Relaxed structures from a DFT study of interstitial N in C (Fd-3m)

They can include metastable forms, forms that only their symmetry keeps from distorting, and reference structures, such as a clean host or a free molecule. Many lattices were held, and may come from another functional.

A supercell with the defect (64 C and 1 N atoms, charge +1), relaxed in r2SCAN:
65
Lattice="0 0 7.1222 0 -7.1222 0 7.1222 0 0" pbc="T T T"
C 1.038 -6.677 0.445
C 4.008 -6.677 0.445
N 6.905 -6.677 0.445
C 0.445 -3.116 0.445
C 3.999 -3.116 0.445
C 2.308 -1.385 0.434
C 5.707 -1.394 0.436
C 2.308 -4.847 0.457
C 5.707 -4.838 0.455
C 1.335 -4.011 1.325
C 4.869 -3.969 1.34
C 3.133 -2.253 1.339
C 6.677 -2.216 1.319
C 3.158 -5.766 1.355
C 6.463 -5.735 1.376
C 1.525 -0.494 1.369
C 4.859 -0.461 1.351
C 0.432 -4.918 2.202
C 4.013 -4.877 2.245
C 2.218 -3.121 2.228
C 5.788 -3.105 2.225
C 0.457 -1.309 2.197
C 3.999 -1.348 2.238
C 2.303 -6.666 2.268
C 5.71 -6.666 2.279
C 1.332 -5.798 3.108
C 3.107 -4.002 3.121
C 6.671 -4.011 3.112
C 1.329 -2.221 3.112
C 4.9 -2.227 3.118
C 3.13 -0.449 3.14
C 6.679 -0.428 3.103
C 4.87 -5.782 3.152
C 0.445 -6.677 4.006
C 3.998 -6.677 4.006
C 2.217 -4.895 4.001
C 5.789 -4.898 4.019
C 0.441 -3.116 4.006
C 4.005 -3.116 4.006
C 2.217 -1.337 4.012
C 5.789 -1.334 3.994
C 3.13 -5.783 4.873
C 6.679 -5.804 4.91
C 1.329 -4.011 4.901
C 4.9 -4.005 4.895
C 3.107 -2.23 4.892
C 6.671 -2.221 4.901
C 4.87 -0.45 4.861
C 1.332 -0.434 4.905
C 2.303 -6.688 5.745
C 5.71 -6.689 5.733
C 0.457 -4.923 5.816
C 3.999 -4.884 5.774
C 2.218 -3.111 5.785
C 5.788 -3.127 5.788
C 4.013 -1.355 5.768
C 0.432 -1.314 5.811
C 1.525 -5.738 6.644
C 6.463 -0.497 6.637
C 4.859 -5.771 6.662
C 3.133 -3.979 6.674
C 6.677 -4.016 6.694
C 4.869 -2.263 6.673
C 1.335 -2.221 6.688
C 3.158 -0.466 6.658

A supercell with the defect (216 C and 1 N atoms, charge +1), relaxed in r2SCAN:
217
Lattice="0 0 10.6834 0 -10.6834 0 10.6834 0 0" pbc="T T T"
C 1.045 -10.236 0.447
C 4.043 -10.238 0.445
C 7.535 -10.239 0.445
N 10.47 -10.241 0.439
C 5.788 -8.449 0.446
C 0.447 -6.677 0.446
C 4.03 -6.655 0.446
C 7.544 -6.654 0.446
C 2.226 -4.897 0.445
C 5.786 -4.897 0.445
C 9.349 -4.897 0.445
C 0.446 -3.116 0.444
C 4.029 -3.138 0.444
C 7.543 -3.141 0.443
C 2.333 -1.395 0.434
C 9.249 -1.401 0.438
C 5.788 -1.345 0.444
C 2.335 -8.396 0.456
C 9.251 -8.394 0.451
C 6.664 -9.342 1.341
C 1.346 -7.567 1.323
C 4.91 -7.553 1.34
C 8.406 -7.526 1.339
C 3.119 -5.783 1.336
C 6.67 -5.774 1.337
C 10.238 -5.786 1.337
C 1.337 -4.007 1.336
C 4.903 -4.017 1.337
C 8.456 -4.009 1.335
C 3.164 -2.263 1.338
C 6.666 -2.239 1.339
C 10.232 -2.22 1.316
C 4.912 -0.451 1.341
C 8.401 -0.46 1.347
C 3.181 -9.328 1.351
C 10.019 -9.288 1.36
C 1.538 -0.508 1.356
C 5.788 -10.238 2.235
C 0.437 -8.48 2.193
C 4.038 -8.445 2.239
C 7.542 -8.445 2.236
C 2.228 -6.677 2.228
C 5.789 -6.666 2.231
C 9.337 -6.67 2.224
C 0.445 -4.896 2.226
C 4.006 -4.898 2.229
C 7.568 -4.894 2.228
C 2.234 -3.122 2.224
C 5.786 -3.125 2.23
C 9.349 -3.112 2.224
C 0.461 -1.312 2.19
C 4.031 -1.347 2.234
C 7.543 -1.345 2.235
C 2.318 -10.229 2.262
C 9.261 -10.226 2.271
C 1.34 -9.363 3.101
C 4.909 -9.344 3.13
C 8.412 -9.342 3.148
C 3.12 -7.565 3.118
C 6.669 -7.559 3.125
C 10.229 -7.575 3.105
C 1.334 -5.788 3.116
C 4.895 -5.784 3.12
C 8.457 -5.782 3.12
C 3.116 -4.009 3.12
C 6.679 -4.008 3.119
C 10.239 -4.004 3.115
C 1.34 -2.22 3.106
C 4.904 -2.234 3.124
C 8.456 -2.225 3.115
C 3.156 -0.451 3.14
C 6.667 -0.449 3.128
C 10.238 -0.424 3.096
C 0.446 -10.238 3.998
C 4.023 -10.238 4.022
C 7.548 -10.237 4.025
C 2.226 -8.458 4
C 5.788 -8.453 4.017
C 9.34 -8.459 4.01
C 0.444 -6.683 4
C 4.006 -6.675 4.01
C 7.567 -6.674 4.011
C 2.225 -4.898 4.008
C 5.787 -4.896 4.009
C 9.349 -4.895 4.007
C 0.447 -3.111 4.001
C 4.006 -3.119 4.009
C 7.569 -3.117 4.008
C 2.231 -1.334 4.007
C 5.786 -1.34 4.015
C 9.351 -1.332 3.996
C 3.115 -9.349 4.897
C 6.671 -9.347 4.908
C 10.239 -9.347 4.894
C 1.333 -7.57 4.893
C 4.895 -7.565 4.9
C 8.458 -7.564 4.901
C 3.115 -5.787 4.898
C 6.677 -5.785 4.899
C 10.237 -5.789 4.896
C 1.335 -4.005 4.896
C 4.896 -4.008 4.898
C 8.459 -4.006 4.897
C 3.115 -2.228 4.898
C 6.679 -2.228 4.898
C 10.24 -2.222 4.892
C 1.335 -0.445 4.894
C 4.899 -0.447 4.905
C 8.458 -0.444 4.896
C 2.224 -10.239 5.787
C 5.784 -10.239 5.786
C 9.35 -10.239 5.787
C 0.445 -8.459 5.788
C 4.004 -8.456 5.786
C 7.57 -8.456 5.791
C 2.224 -6.678 5.785
C 5.787 -6.676 5.787
C 9.349 -6.678 5.79
C 0.445 -4.897 5.787
C 4.006 -4.897 5.787
C 7.568 -4.897 5.787
C 2.224 -3.116 5.788
C 5.787 -3.118 5.786
C 9.349 -3.116 5.783
C 0.445 -1.335 5.786
C 4.004 -1.338 5.788
C 7.569 -1.338 5.783
C 1.335 -9.348 6.68
C 4.899 -9.346 6.669
C 8.458 -9.35 6.678
C 3.115 -7.566 6.676
C 6.679 -7.565 6.676
C 10.24 -7.571 6.682
C 1.335 -5.789 6.678
C 4.897 -5.786 6.676
C 8.459 -5.787 6.677
C 3.114 -4.007 6.676
C 6.677 -4.008 6.675
C 10.237 -4.005 6.678
C 1.333 -2.223 6.681
C 4.894 -2.229 6.674
C 8.458 -2.229 6.673
C 3.115 -0.445 6.677
C 6.67 -0.447 6.665
C 10.238 -0.446 6.679
C 7.547 -10.241 7.547
C 0.446 -10.239 7.576
C 4.023 -10.24 7.552
C 2.231 -8.459 7.567
C 5.786 -8.454 7.559
C 9.351 -8.462 7.578
C 0.447 -6.682 7.573
C 4.006 -6.675 7.564
C 7.569 -6.677 7.566
C 2.225 -4.896 7.566
C 5.787 -4.898 7.565
C 9.348 -4.899 7.566
C 0.443 -3.111 7.573
C 4.006 -3.119 7.564
C 7.567 -3.12 7.563
C 2.225 -1.336 7.574
C 5.788 -1.341 7.556
C 9.339 -1.335 7.563
C 3.154 -9.342 8.435
C 6.667 -9.345 8.445
C 4.904 -7.56 8.45
C 6.668 -2.235 8.448
C 8.41 -0.451 8.424
C 4.908 -0.45 8.444
C 10.237 -9.37 8.478
C 1.34 -7.574 8.468
C 8.456 -7.568 8.459
C 3.116 -5.784 8.454
C 6.679 -5.786 8.455
C 10.239 -5.79 8.459
C 1.334 -4.005 8.458
C 4.895 -4.009 8.454
C 8.457 -4.011 8.453
C 3.12 -2.228 8.456
C 10.228 -2.22 8.468
C 1.338 -0.431 8.473
C 9.259 -10.253 9.3
C 2.316 -10.249 9.314
C 5.788 -10.239 9.339
C 4.031 -8.447 9.34
C 7.543 -8.449 9.338
C 2.234 -6.671 9.35
C 5.786 -6.669 9.343
C 9.349 -6.681 9.349
C 0.445 -4.897 9.347
C 4.006 -4.896 9.345
C 7.568 -4.9 9.345
C 2.227 -3.116 9.346
C 5.788 -3.127 9.342
C 9.337 -3.125 9.349
C 4.037 -1.349 9.334
C 7.541 -1.349 9.337
C 0.461 -8.481 9.384
C 0.433 -1.315 9.379
C 1.537 -9.281 10.223
C 4.912 -9.343 10.233
C 8.401 -9.335 10.226
C 6.666 -7.555 10.235
C 3.165 -7.53 10.236
C 1.337 -5.786 10.238
C 4.903 -5.776 10.237
C 8.456 -5.785 10.239
C 3.119 -4.01 10.238
C 6.669 -4.02 10.237
C 10.238 -4.008 10.237
C 8.405 -2.269 10.235
C 4.91 -2.24 10.234
C 3.18 -0.465 10.223
C 6.664 -0.451 10.233
C 10.014 -0.509 10.209
C 10.232 -7.573 10.257
C 1.345 -2.225 10.251

A supercell with the defect (64 C and 1 N atoms, charge +1), relaxed in HSE06 with r2SCAN's correction to the forces for the k-mesh:
65
Lattice="0 0 7.0868 0 -7.0868 0 7.0868 0 0" pbc="T T T"
C 1.04 -6.646 0.44
C 3.992 -6.646 0.442
N 6.875 -6.645 0.447
C 5.68 -4.811 0.448
C 0.447 -3.102 0.442
C 3.985 -3.102 0.443
C 2.305 -1.387 0.431
C 5.68 -1.393 0.437
C 2.304 -4.818 0.454
C 3.144 -5.738 1.347
C 1.332 -3.989 1.32
C 4.846 -3.949 1.334
C 3.123 -2.245 1.333
C 6.644 -2.208 1.315
C 4.838 -0.459 1.345
C 6.434 -5.695 1.361
C 1.52 -0.509 1.353
C 2.29 -6.636 2.25
C 0.433 -4.894 2.187
C 3.996 -4.855 2.233
C 2.212 -3.107 2.217
C 5.763 -3.093 2.214
C 0.46 -1.308 2.182
C 3.982 -1.344 2.227
C 5.688 -6.634 2.262
C 1.326 -5.771 3.09
C 4.849 -5.753 3.136
C 3.094 -3.983 3.106
C 6.641 -3.992 3.097
C 1.324 -2.21 3.097
C 4.879 -2.216 3.103
C 3.114 -0.448 3.124
C 6.649 -0.425 3.085
C 0.446 -6.646 3.985
C 3.98 -6.646 3.986
C 2.208 -4.874 3.979
C 5.765 -4.877 3.998
C 0.443 -3.102 3.985
C 3.989 -3.103 3.985
C 2.209 -1.331 3.991
C 5.765 -1.328 3.972
C 4.849 -0.449 4.838
C 3.114 -5.753 4.85
C 6.649 -5.776 4.888
C 1.324 -3.991 4.877
C 4.878 -3.985 4.871
C 3.094 -2.219 4.868
C 6.641 -2.21 4.877
C 1.326 -0.431 4.883
C 2.29 -6.657 5.72
C 5.689 -6.657 5.709
C 3.982 -4.861 5.744
C 3.997 -1.349 5.738
C 0.459 -4.897 5.787
C 2.212 -3.098 5.754
C 5.763 -3.112 5.757
C 0.434 -1.31 5.784
C 1.518 -5.693 6.619
C 4.838 -5.743 6.63
C 3.123 -3.957 6.641
C 4.846 -2.252 6.64
C 3.144 -0.464 6.627
C 6.436 -0.504 6.613
C 6.644 -3.993 6.659
C 1.333 -2.213 6.654

A supercell with the defect (64 C and 1 N atoms, charge +1), relaxed in PBEsol with r2SCAN's correction to the forces for the k-mesh:
65
Lattice="0 0 7.1099 0 -7.1099 0 7.1099 0 0" pbc="T T T"
C 1.049 -6.666 0.444
C 4.004 -6.666 0.444
N 6.898 -6.666 0.444
C 5.694 -4.821 0.445
C 0.448 -3.111 0.444
C 4 -3.111 0.444
C 2.318 -1.398 0.432
C 5.694 -1.402 0.442
C 2.318 -4.824 0.455
C 1.338 -3.998 1.325
C 4.861 -3.96 1.339
C 3.136 -2.254 1.338
C 6.664 -2.218 1.321
C 1.523 -0.524 1.346
C 4.852 -0.46 1.35
C 3.153 -5.754 1.351
C 6.456 -5.704 1.352
C 0.435 -4.909 2.191
C 4.01 -4.87 2.24
C 2.22 -3.115 2.226
C 5.781 -3.103 2.223
C 0.461 -1.314 2.188
C 3.995 -1.348 2.235
C 2.292 -6.657 2.252
C 5.709 -6.655 2.265
C 1.328 -5.79 3.097
C 4.867 -5.769 3.145
C 3.104 -3.995 3.117
C 6.663 -4.004 3.107
C 1.328 -2.217 3.108
C 4.894 -2.222 3.114
C 3.121 -0.45 3.132
C 6.673 -0.425 3.093
C 0.447 -6.666 3.998
C 3.993 -6.666 3.998
C 2.214 -4.889 3.991
C 5.785 -4.892 4.012
C 0.445 -3.111 3.998
C 4.002 -3.111 3.998
C 2.214 -1.334 4.006
C 5.785 -1.331 3.985
C 3.121 -5.769 4.868
C 6.673 -5.795 4.907
C 1.328 -4.003 4.892
C 4.894 -3.997 4.886
C 3.104 -2.224 4.884
C 6.663 -2.215 4.893
C 4.867 -0.45 4.856
C 1.328 -0.43 4.904
C 2.292 -6.676 5.745
C 5.709 -6.678 5.732
C 0.461 -4.908 5.809
C 3.995 -4.875 5.762
C 2.22 -3.107 5.771
C 5.781 -3.119 5.774
C 4.01 -1.353 5.757
C 0.435 -1.314 5.806
C 3.153 -0.465 6.65
C 6.456 -0.515 6.648
C 4.852 -5.76 6.651
C 1.523 -5.695 6.655
C 3.136 -3.965 6.662
C 6.664 -4.001 6.679
C 4.861 -2.259 6.662
C 1.338 -2.221 6.676
